Relaxed structures: ZrMo2

The amount of Sc in strained ZrMo2 was varied, by putting it in place of one Zr atom in cells of 24 and 12 atoms. In each cell the atoms and the lattice normal to the strained plane relaxed.

Sc substituting for Zr in ZrMo2 (I41/amd), under -0.8% of biaxial strain in the (001) plane, 12.5% Sc, relaxed in PBEsol (VASP) (doubtful: differences from other cells or methods may come from unequal k-meshes, smearings or other settings):
{"group": "I-42m", "cell": {"a": 7.47, "c": 15.194}, "sites": [["Mo", "8i", 0.1249, 0.1249, 0.8126], ["Mo", "8i", 0.125, 0.125, 0.3125], ["Mo", "16j", 0.1249, 0.3748, 0.4376], ["Sc", "2b", 0, 0, 0.5], ["Zr", "2a", 0, 0, 0], ["Zr", "4d", 0, 0.5, 0.25], ["Zr", "8i", 0.2493, 0.2493, 0.6248]]}

Sc substituting for Zr in ZrMo2 (I41/amd), under -0.8% of biaxial strain in the (001) plane, 12.5% Sc, relaxed in PBEsol+SOC (our DFT code) (doubtful: differences from other cells or methods may come from unequal k-meshes, smearings or other settings):
{"group": "I-42m", "cell": {"a": 7.47, "c": 15.179}, "sites": [["Mo", "8i", 0.1249, 0.1249, 0.8126], ["Mo", "8i", 0.125, 0.125, 0.3124], ["Mo", "16j", 0.1249, 0.3748, 0.4376], ["Sc", "2b", 0, 0, 0.5], ["Zr", "2a", 0, 0, 0], ["Zr", "4d", 0, 0.5, 0.25], ["Zr", "8i", 0.2493, 0.2493, 0.6248]]}

Sc substituting for Zr in ZrMo2 (I41/amd), under -0.8% of biaxial strain in the (001) plane, 12.5% Sc, relaxed in r2SCAN (our DFT code) (doubtful: differences from other cells or methods may come from unequal k-meshes, smearings or other settings):
{"group": "I-42m", "cell": {"a": 7.47, "c": 15.466}, "sites": [["Mo", "8i", 0.1249, 0.1249, 0.8127], ["Mo", "8i", 0.1251, 0.1251, 0.3125], ["Mo", "16j", 0.1249, 0.3749, 0.4376], ["Sc", "2b", 0, 0, 0.5], ["Zr", "2a", 0, 0, 0], ["Zr", "4d", 0, 0.5, 0.25], ["Zr", "8i", 0.2493, 0.2493, 0.6248]]}

Sc substituting for Zr in ZrMo2 (I41/amd), under -0.8% of biaxial strain in the (001) plane, 25% Sc, relaxed in PBEsol (VASP) (doubtful: differences from other cells or methods may come from unequal k-meshes, smearings or other settings):
{"group": "P-4m2", "cell": {"a": 5.282, "c": 7.597}, "sites": [["Mo", "4j", 0, 0.2499, 0.1252], ["Mo", "4k", 0.2498, 0.5, 0.3751], ["Sc", "1d", 0, 0, 0.5], ["Zr", "1b", 0.5, 0.5, 0], ["Zr", "2g", 0, 0.5, 0.7495]]}

Sc substituting for Zr in ZrMo2 (I41/amd), under -0.8% of biaxial strain in the (001) plane, 25% Sc, relaxed in PBEsol+SOC (our DFT code) (doubtful: differences from other cells or methods may come from unequal k-meshes, smearings or other settings):
{"group": "P-4m2", "cell": {"a": 5.282, "c": 7.591}, "sites": [["Mo", "4j", 0, 0.2499, 0.1253], ["Mo", "4k", 0.2497, 0.5, 0.3752], ["Sc", "1d", 0, 0, 0.5], ["Zr", "1b", 0.5, 0.5, 0], ["Zr", "2g", 0, 0.5, 0.7496]]}

Sc substituting for Zr in ZrMo2 (I41/amd), under -0.8% of biaxial strain in the (001) plane, 25% Sc, relaxed in r2SCAN (our DFT code) (doubtful: differences from other cells or methods may come from unequal k-meshes, smearings or other settings):
{"group": "P-4m2", "cell": {"a": 5.282, "c": 7.729}, "sites": [["Mo", "4j", 0, 0.2499, 0.1253], ["Mo", "4k", 0.2498, 0.5, 0.3751], ["Sc", "1d", 0, 0, 0.5], ["Zr", "1b", 0.5, 0.5, 0], ["Zr", "2g", 0, 0.5, 0.7496]]}
